Crystal record: Y8CoCu3S4 (Cm)

This crystal was modelled from Y2CuS (Cmcm) by replacing 25% of the Cu by Co in an ordered pattern.

We optimised the atoms and lattice with plane-wave r2SCAN in VASP, keeping the symmetry. For comparison we relaxed it with PBEsol (GPAW) and the machine-learned potential MACE-MPA-0.

Computing times, on virtual CPUs of a shared Intel Xeon server
Method | k-points | One run
r2SCAN (VASP) | 6×6×3 | not given
PBEsol (GPAW) | 6×6×3 | 6.4 min on 8 CPUs
HSE06 (VASP) | 4×4×2 | not given
MACE-MPA-0 | n/a | under 1 s on 1 CPU
One run is the wall time to compute the 16-atom cell from scratch, at fixed geometry with those k-points, plus any analysis of its bands, orbitals and charges, which differs between methods.

The properties listed below are for a state with no moment on Co. The formation energy's elemental references include the S8 molecule. The density of states is a broadened average over interpolated bands, and can be 20% or more from the value at the Fermi level itself.

The crystal is monoclinic (Cm). Its primitive cell in POSCAR format:
Y8CoCu3S4
1.0
-3.8589 -0.0001 -3.9382
3.8589 0.0001 -3.9382
-1.9298 -11.2094 0
S Co Cu Y
4 1 3 8
Direct
0.2234 0.0266 0.6126
0.7191 0.5309 0.6167
0.2784 0.471 0.3854
0.779 0.9716 0.3854
0.3571 0.8929 0.0717
0.8561 0.3939 0.076
0.1441 0.6073 0.9262
0.6427 0.1059 0.9262
0.1623 0.0877 0.8626
0.6561 0.5939 0.8636
0.3404 0.4092 0.1378
0.8408 0.9096 0.1378
0.2844 0.9656 0.3642
0.7813 0.4687 0.3733
0.2153 0.5306 0.6303
0.7194 0.0347 0.6303

Property | Method and value
Formation energy (eV/atom) | r2SCAN gives −1.260, PBEsol gives −1.208, MACE-MPA-0 gives −1.138
Volume per atom (Å³) | r2SCAN gives 21.29, PBEsol gives 20.51, MACE-MPA-0 gives 21.56
Bulk modulus (GPa) | MACE-MPA-0 gives 79
Density of states within 0.4 eV of E_F (states/eV per atom) | r2SCAN gives 0.61, PBEsol gives 0.64

It has no band gap in r2SCAN.

At 0 K, MACE-MPA-0 finds no imaginary vibration in a supercell of 64 atoms. Its r2SCAN energy of mixing from Y2CuS and Y2CoS in the Cmcm structure is +21 meV/atom.